Ru4CuAl5 (P4/mmm)

The starting structure is a calculated one from the Alexandria database (agm003639322).

Method
r2SCAN: meta-GGA DFT (our DFT code), gave the structure
HSE06: hybrid DFT (our DFT code), at the r2SCAN geometry
PBEsol: plane-wave DFT (our DFT code), relaxed for itself
PET-OMAD-S: machine-learned potential, relaxed for itself

Computing times, on virtual CPUs of a shared Intel Xeon server
Method | k-points | One run
r2SCAN (our DFT code) | 12×12×3 | 93 s on 2 CPUs
r2SCAN (GPAW) | 12×12×3 | not given
PBEsol (our DFT code) | 12×12×3 | 74 s on 2 CPUs
HSE06 (our DFT code) | 11×11×3 | 2.2 min on 8 CPUs
PET-OMAD-S | n/a | under 1 s on 1 CPU
One run is the wall time to compute the 10-atom cell from scratch, at fixed geometry with those k-points, plus any analysis of its bands, orbitals and charges, which differs between methods.

HSE06 tends to make a metal's bands too wide and its moments too large, so a GGA is often nearer to measurement. The density of states is a broadened average over interpolated bands, and can be 20% or more from the value at the Fermi level itself.

Structure
data_Ru4CuAl5
_symmetry_space_group_name_H-M 'P4/mmm'
_symmetry_Int_Tables_number 123
_cell_length_a 3.013
_cell_length_b 3.013
_cell_length_c 14.556
_cell_angle_alpha 90
_cell_angle_beta 90
_cell_angle_gamma 90
loop_
_atom_site_label
_atom_site_fract_x
_atom_site_fract_y
_atom_site_fract_z
Al1 0.5 0.5 0.5
Al2 0.5 0.5 0.1033
Al3 0.5 0.5 0.2979
Cu1 0 0 0
Ru1 0 0 0.1932
Ru2 0 0 0.3984

Stability
At 0 K, PBEsol finds no imaginary vibration at the zone centre.

Properties
Property | r2SCAN | HSE06 | PBEsol | PET-OMAD-S
Formation energy (eV/atom) | −0.667 | n/a | −0.590 | −0.598
Volume per atom (Å³) | 13.22 | n/a | 13.14 | 13.10
Bulk modulus (GPa) | n/a | n/a | 196 | 183
Density of states at E_F (states/eV per atom) | 0.54 | 0.39 | 0.57 | n/a
Shear modulus (GPa) | n/a | n/a | 105 | 95
Debye temperature from elasticity (K) | n/a | n/a | 521 | 496

It has no band gap in r2SCAN, and the states at the Fermi level are mainly Ru d. It has none in HSE06 either.